Relaxed structures: LiAgGa2Te4

In LiAgGa2Te4, one Ag atom in 4 was replaced by K or Mn. All runs used one cell of 32 atoms, in which the atoms and the lattice relaxed.

K substituting for Ag in LiAgGa2Te4 (I-4), 1 in 4, relaxed in r2SCAN (VASP):
{"group": "I-4", "cell": {"a": 9.219, "c": 23.664}, "sites": [["Ag", "2b", 0, 0, 0.5], ["Ag", "2c", 0, 0.5, 0.25], ["Ag", "2d", 0, 0.5, 0.75], ["Ga", "4e", 0, 0, 0.2461], ["Ga", "4f", 0, 0.5, 0.0036], ["Ga", "8g", 0.2422, 0.2457, 0.6271], ["K", "2a", 0, 0, 0], ["Li", "8g", 0.2415, 0.7537, 0.6272], ["Te", "8g", 0.0094, 0.2834, 0.0746], ["Te", "8g", 0.0099, 0.7665, 0.3096], ["Te", "8g", 0.01, 0.2625, 0.5612], ["Te", "8g", 0.0103, 0.7583, 0.8146]]}

K substituting for Ag in LiAgGa2Te4 (I-4), 1 in 4, relaxed in PBEsol (GPAW):
{"group": "I-4", "cell": {"a": 9.097, "c": 23.672}, "sites": [["Ag", "2b", 0, 0, 0.5], ["Ag", "2c", 0, 0.5, 0.25], ["Ag", "2d", 0, 0.5, 0.75], ["Ga", "4e", 0, 0, 0.2456], ["Ga", "4f", 0, 0.5, 0.0041], ["Ga", "8g", 0.2418, 0.2454, 0.6271], ["K", "2a", 0, 0, 0], ["Li", "8g", 0.2376, 0.7542, 0.6282], ["Te", "8g", 0.0058, 0.2821, 0.0757], ["Te", "8g", 0.0086, 0.7635, 0.309], ["Te", "8g", 0.0088, 0.2598, 0.5605], ["Te", "8g", 0.0089, 0.7546, 0.8143]]}

Mn substituting for Ag in LiAgGa2Te4 (I-4), 1 in 4, spin-polarized, relaxed in r2SCAN (VASP):
{"group": "I-4", "cell": {"a": 8.972, "c": 24.181}, "sites": [["Ag", "2b", 0, 0, 0.5], ["Ag", "2c", 0, 0.5, 0.25], ["Ag", "2d", 0, 0.5, 0.75], ["Ga", "4e", 0, 0, 0.2515], ["Ga", "4f", 0, 0.5, 0.5005], ["Ga", "8g", 0.2469, 0.749, 0.8738], ["Li", "8g", 0.2474, 0.2502, 0.8759], ["Mn", "2a", 0, 0, 0], ["Te", "8g", 0.0053, 0.7604, 0.8121], ["Te", "8g", 0.0063, 0.758, 0.3142], ["Te", "8g", 0.0081, 0.2515, 0.0627], ["Te", "8g", 0.0092, 0.2588, 0.5638]]}

Mn substituting for Ag in LiAgGa2Te4 (I-4), 1 in 4, spin-polarized, relaxed in PBEsol (GPAW):
{"group": "I-4", "cell": {"a": 8.858, "c": 24.057}, "sites": [["Ag", "2b", 0, 0, 0.5], ["Ag", "2c", 0, 0.5, 0.25], ["Ag", "2d", 0, 0.5, 0.75], ["Ga", "4e", 0, 0, 0.2515], ["Ga", "4f", 0, 0.5, 0.0001], ["Ga", "8g", 0.2463, 0.7503, 0.8745], ["Li", "8g", 0.2491, 0.2506, 0.8758], ["Mn", "2a", 0, 0, 0], ["Te", "8g", 0.0032, 0.7579, 0.8122], ["Te", "8g", 0.0057, 0.2474, 0.0616], ["Te", "8g", 0.0058, 0.7552, 0.3141], ["Te", "8g", 0.0073, 0.2569, 0.5632]]}
